Relaxed structures: AgAlO2

In AgAlO2, one Ag atom in 7 was replaced by Cu or Pb. All runs used one cell of 28 atoms, in which the atoms and the lattice relaxed.

Cu substituting for Ag in AgAlO2 (R-3m), 1 in 7, relaxed in PBE (GPAW):
{"group": "R-3", "cell": {"a": 7.719, "c": 18.352}, "sites": [["Ag", "18f", 0.0504, 0.241, 0.6674], ["Al", "3b", 0, 0, 0.5], ["Al", "18f", 0.0473, 0.2381, 0.1647], ["Cu", "3a", 0, 0, 0], ["O", "6c", 0, 0, 0.1071], ["O", "18f", 0.0462, 0.2338, 0.7827], ["O", "18f", 0.0475, 0.2378, 0.5524]]}

Pb substituting for Ag in AgAlO2 (R-3m), 1 in 7, relaxed in PBE (GPAW):
{"group": "R-3", "cell": {"a": 7.746, "c": 18.933}, "sites": [["Ag", "18f", 0.0462, 0.8096, 0.6658], ["Al", "3b", 0, 0, 0.5], ["Al", "18f", 0.0482, 0.8103, 0.1694], ["O", "6c", 0, 0, 0.1232], ["O", "18f", 0.047, 0.8091, 0.5513], ["O", "18f", 0.0493, 0.8057, 0.7801], ["Pb", "3a", 0, 0, 0]]}
